Monoclinic Ca2Pd2Bi from first principles

The starting structure is a calculated one from the Alexandria database (agm003397909).

Method
Structure relaxed by r2SCAN in our DFT code. Relaxed separately: PBEsol (our DFT code) and the machine-learned potential MACE-MPA-0.

Computing times, on virtual CPUs of a shared AMD EPYC server
Method | k-points | One run
r2SCAN (our DFT code) | 6×6×4 | 91 s on 1 CPU
r2SCAN (VASP) | 6×6×4 | not given
PBEsol (our DFT code) | 6×6×4 | 59 s on 1 CPU
r2SCAN+SOC (our DFT code) | 6×6×4 | 2.2 min on 4 CPUs
HSE06 (our DFT code) | 4×4×2 | 67 s on 2 CPUs
MACE-MPA-0 | n/a | under 1 s on 1 CPU
One run is the wall time to compute the 10-atom cell from scratch, at fixed geometry with those k-points, plus any analysis of its bands, orbitals and charges, which differs between methods.

The density of states is a broadened average over interpolated bands, and can be 20% or more from the value at the Fermi level itself.

Structure
The crystal is monoclinic (C2/c). Its primitive cell in POSCAR format:
Ca2Pd2Bi
1.0
5.0676 -2.8409 0.0158
5.0676 2.8409 0.0158
-2.0694 0 8.1164
Ca Pd Bi
4 4 2
Direct
0.9923 0.3089 0.6511
0.0077 0.6911 0.3489
0.6911 0.0077 0.8489
0.3089 0.9923 0.1511
0.7631 0.5055 0.9896
0.2369 0.4945 0.0104
0.4945 0.2369 0.5104
0.5055 0.7631 0.4896
0.3135 0.6865 0.75
0.6865 0.3135 0.25

Properties
Property | r2SCAN | PBEsol | MACE-MPA-0
Formation energy (eV/atom) | −0.790 | −0.736 | −0.756
Volume per atom (Å³) | 23.39 | 22.78 | 23.97
Bulk modulus (GPa) | n/a | 65 | 49
Density of states at E_F (states/eV per atom) | 0.41 | 0.46 | n/a
Shear modulus (GPa) | n/a | 23 | 18
Debye temperature from elasticity (K) | n/a | 210 | 187
Highest phonon at Γ (cm⁻¹) | n/a | 193 | 161

It has no band gap in r2SCAN.

Stability
At 0 K, PBEsol finds no imaginary vibration at the zone centre.